Relaxed structures: Nb2TiVO8

In Nb2TiVO8, every V atom was replaced by Mo, Hf or Ta. Each began in the structure of Nb2TiVO8, and the atoms and the lattice relaxed within its symmetry.

Nb2TiHfO8 (Pmmm), spin-polarized, unstable to distortion according to a learned potential, relaxed in PBEsol (VASP):
{"group": "Pmmm", "cell": {"a": 3.038, "b": 6.758, "c": 6.761}, "sites": [["Hf", "1a", 0, 0, 0], ["Nb", "1f", 0.5, 0.5, 0], ["Nb", "1g", 0, 0.5, 0.5], ["O", "2m", 0, 0.3044, 0], ["O", "2n", 0, 0.1986, 0.5], ["O", "2s", 0.5, 0, 0.2038], ["O", "2t", 0.5, 0.5, 0.2941], ["Ti", "1d", 0.5, 0, 0.5]]}

Nb2TiTaO8 (Pmmm), held on the lattice of Nb2TiVO8, relaxed in PBEsol (VASP):
{"group": "Pmmm", "cell": {"a": 2.952, "b": 6.64, "c": 6.697}, "sites": [["Nb", "1f", 0.5, 0.5, 0], ["Nb", "1g", 0, 0.5, 0.5], ["O", "2m", 0, 0.2924, 0], ["O", "2n", 0, 0.1973, 0.5], ["O", "2s", 0.5, 0, 0.2036], ["O", "2t", 0.5, 0.5, 0.2924], ["Ta", "1a", 0, 0, 0], ["Ti", "1d", 0.5, 0, 0.5]]}
